Relaxed structures: Ti2AlC

Biaxial strain was applied to Ti2AlC in the (0001) plane. Positive strain is tensile. Indices refer to the conventional cell of the ordered crystal (P63/mmc). The atoms and the rest of the lattice relaxed, so that the only stress is the imposed one.

Ti2AlC (P63/mmc), -1.5% biaxial strain in the (0001) plane, relaxed in PBEsol (our DFT code):
{"group": "P6_3/mmc", "cell": {"a": 2.992, "c": 13.729}, "sites": [["Al", "2d", "1/3", "2/3", 0.75], ["C", "2a", 0, 0, 0], ["Ti", "4f", "1/3", "2/3", 0.0837]]}

Ti2AlC (P63/mmc), -1.5% biaxial strain in the (0001) plane, relaxed in PBE (VASP):
{"group": "P6_3/mmc", "cell": {"a": 3.022, "c": 13.833}, "sites": [["Al", "2d", "1/3", "2/3", 0.75], ["C", "2a", 0, 0, 0], ["Ti", "4f", "1/3", "2/3", 0.0838]]}

Ti2AlC (P63/mmc), +1.5% biaxial strain in the (0001) plane, relaxed in PBEsol (our DFT code):
{"group": "P6_3/mmc", "cell": {"a": 3.083, "c": 13.545}, "sites": [["Al", "2d", "1/3", "2/3", 0.75], ["C", "2a", 0, 0, 0], ["Ti", "4f", "1/3", "2/3", 0.083]]}

Ti2AlC (P63/mmc), +1.5% biaxial strain in the (0001) plane, relaxed in PBE (VASP):
{"group": "P6_3/mmc", "cell": {"a": 3.114, "c": 13.651}, "sites": [["Al", "2d", "1/3", "2/3", 0.75], ["C", "2a", 0, 0, 0], ["Ti", "4f", "1/3", "2/3", 0.0831]]}

Ti2AlC (P63/mmc), +3% biaxial strain in the (0001) plane, relaxed in PBEsol (our DFT code):
{"group": "P6_3/mmc", "cell": {"a": 3.129, "c": 13.457}, "sites": [["Al", "2d", "1/3", "2/3", 0.75], ["C", "2a", 0, 0, 0], ["Ti", "4f", "1/3", "2/3", 0.0827]]}

Ti2AlC (P63/mmc), +3% biaxial strain in the (0001) plane, relaxed in PBE (VASP):
{"group": "P6_3/mmc", "cell": {"a": 3.16, "c": 13.563}, "sites": [["Al", "2d", "1/3", "2/3", 0.75], ["C", "2a", 0, 0, 0], ["Ti", "4f", "1/3", "2/3", 0.0828]]}

Ti2AlC (P63/mmc), +3% biaxial strain in the (0001) plane, relaxed in r2SCAN (our DFT code):
{"group": "P6_3/mmc", "cell": {"a": 3.146, "c": 13.547}, "sites": [["Al", "2d", "1/3", "2/3", 0.75], ["C", "2a", 0, 0, 0], ["Ti", "4f", "1/3", "2/3", 0.0829]]}

Ti2AlC (P63/mmc), +3% biaxial strain in the (0001) plane, other dimensions held, relaxed in PBEsol (our DFT code):
{"group": "P6_3/mmc", "cell": {"a": 3.129, "c": 13.635}, "sites": [["Al", "2d", "1/3", "2/3", 0.75], ["C", "2a", 0, 0, 0], ["Ti", "4f", "1/3", "2/3", 0.082]]}

Ti2AlC (P63/mmc), +3% biaxial strain in the (0001) plane, other dimensions held, relaxed in PBE (VASP):
{"group": "P6_3/mmc", "cell": {"a": 3.16, "c": 13.74}, "sites": [["Al", "2d", "1/3", "2/3", 0.75], ["C", "2a", 0, 0, 0], ["Ti", "4f", "1/3", "2/3", 0.0822]]}
